Orthorhombic MoRu4Ni3 from first principles

The starting structure is that of Ru (P6_3/mmc), with 1/8 of the Ru replaced by Mo and 3/8 of the Ru replaced by Ni in one ordered arrangement.

How was it computed?
Our DFT code relaxed the cell in r2SCAN, with our DFT code's soft PAW datasets, plane waves to 500 eV, Gaussian smearing of 0.1 eV. A copy was also relaxed with the hybrid HSE06 (our DFT code) and the machine-learned potential PET-OMat-S.

Computing times, on virtual CPUs of a shared AMD EPYC server
Method | k-points | One run
r2SCAN (our DFT code) | 13×4×8 | 1.9 min on 1 CPU
r2SCAN+rVV10 (our DFT code) | 13×4×8 | 95 s on 1 CPU
HSE06 (our DFT code) | 11×3×7 | 87 s on 4 CPUs
PET-OMat-S | n/a | under 1 s on 1 CPU
One run is the wall time to compute the 8-atom cell from scratch, at fixed geometry with those k-points, plus any analysis of its bands, orbitals and charges, which differs between methods.

The properties listed below are for a state with no moment on Ni. HSE06 tends to make a metal's bands too wide and its moments too large, so a GGA is often nearer to measurement. The density of states is a broadened average over interpolated bands, and can be 20% or more from the value at the Fermi level itself.

Where are the atoms?
The crystal is orthorhombic (Pmm2). Its primitive cell in POSCAR format:
MoRu4Ni3
1.0
2.6976 0 0
0 8.3466 0
0 0 4.5185
Ni Mo Ru
3 1 4
Direct
0 0.2489 0.8312
0 0.7511 0.8312
0 0 0.1574
0 0.5 0.165
0.5 0 0.6752
0.5 0.5 0.677
0.5 0.2452 0.3315
0.5 0.7548 0.3315

What is known of its stability?
At 0 K, PBEsol in our DFT code finds no imaginary vibration at the zone centre. In r2SCAN it is unstable against its elements.

What does the calculation predict?
Property | r2SCAN | HSE06 | PET-OMat-S
Formation energy (eV/atom) | 0.127 | 0.207 | 0.102
Volume per atom (Å³) | 12.72 | 12.54 | 12.99
Bulk modulus (GPa) | 280 | 287 | 249
Density of states within 0.4 eV of E_F (states/eV per atom) | 1.12 | 0.72 | n/a
Shear modulus (GPa) | 107 | n/a | 98
Debye temperature from elasticity (K) | 444 | n/a | 427

It has no band gap in r2SCAN, and the states at the Fermi level are mainly Ru d and Ni d. It has none in HSE06 either. VdW-DF2 in the program VASP disagrees on the volume per atom, giving 14.07 Å³.